Relaxed structures: Sn2Ge2SeTe3

A uniaxial stress strained Sn2Ge2SeTe3 along [001]. Positive strain is tensile. Indices refer to the conventional cell of the ordered crystal (Cm). The atoms and the rest of the lattice relaxed, so that the only stress is the imposed one.

Sn2Ge2SeTe3 (Cm), -1.6% uniaxial strain along [001], relaxed in PBE (VASP):
{"group": "Cm", "cell": {"a": 7.756, "b": 4.335, "c": 14.28, "beta": 101.57}, "sites": [["Ge", "2a", 0.0042, 0.5, 0.4958], ["Ge", "2a", 0.0192, 0, 0.0111], ["Se", "2a", 0.3369, 0, 0.1246], ["Sn", "2a", 0.2444, 0.5, 0.2381], ["Sn", "2a", 0.2499, 0, 0.7529], ["Te", "2a", 0.0948, 0, 0.3816], ["Te", "2a", 0.1022, 0.5, 0.8953], ["Te", "2a", 0.3435, 0.5, 0.6216]]}

Sn2Ge2SeTe3 (Cm), -0.8% uniaxial strain along [001], relaxed in PBE (VASP):
{"group": "Cm", "cell": {"a": 7.738, "b": 4.321, "c": 14.396, "beta": 101.71}, "sites": [["Ge", "2a", 0.0036, 0.5, 0.4953], ["Ge", "2a", 0.0184, 0, 0.0102], ["Se", "2a", 0.3372, 0, 0.1254], ["Sn", "2a", 0.2439, 0.5, 0.2378], ["Sn", "2a", 0.2497, 0, 0.7522], ["Te", "2a", 0.0953, 0, 0.3823], ["Te", "2a", 0.1031, 0.5, 0.8958], ["Te", "2a", 0.3439, 0.5, 0.6221]]}

Sn2Ge2SeTe3 (Cm), +0.8% uniaxial strain along [001], relaxed in PBE (VASP):
{"group": "Cm", "cell": {"a": 7.694, "b": 4.297, "c": 14.628, "beta": 101.99}, "sites": [["Ge", "2a", 0.0009, 0.5, 0.4937], ["Ge", "2a", 0.0158, 0, 0.008], ["Se", "2a", 0.339, 0, 0.1273], ["Sn", "2a", 0.2421, 0.5, 0.2365], ["Sn", "2a", 0.2486, 0, 0.7504], ["Te", "2a", 0.0972, 0, 0.3842], ["Te", "2a", 0.106, 0.5, 0.8973], ["Te", "2a", 0.3454, 0.5, 0.6236]]}

Sn2Ge2SeTe3 (Cm), +1.6% uniaxial strain along [001], relaxed in PBE (VASP):
{"group": "Cm", "cell": {"a": 7.643, "b": 4.288, "c": 14.744, "beta": 101.94}, "sites": [["Ge", "2a", 0.0124, 0, 0.0064], ["Ge", "2a", 0.4971, 0, 0.4924], ["Se", "2a", 0.3422, 0, 0.1289], ["Sn", "2a", 0.24, 0.5, 0.2352], ["Sn", "2a", 0.2467, 0, 0.7489], ["Te", "2a", 0.0996, 0, 0.3858], ["Te", "2a", 0.1093, 0.5, 0.8986], ["Te", "2a", 0.3476, 0.5, 0.6248]]}

Sn2Ge2SeTe3 (Cm), +1.6% uniaxial strain along [001], other dimensions held, relaxed in PBE (VASP):
{"group": "Cm", "cell": {"a": 7.724, "b": 4.309, "c": 14.744, "beta": 102.04}, "sites": [["Ge", "2a", 0.0015, 0.5, 0.4933], ["Ge", "2a", 0.017, 0, 0.0073], ["Se", "2a", 0.3379, 0, 0.128], ["Sn", "2a", 0.2423, 0.5, 0.2362], ["Sn", "2a", 0.249, 0, 0.7499], ["Te", "2a", 0.0965, 0, 0.3848], ["Te", "2a", 0.1059, 0.5, 0.8974], ["Te", "2a", 0.3447, 0.5, 0.6241]]}
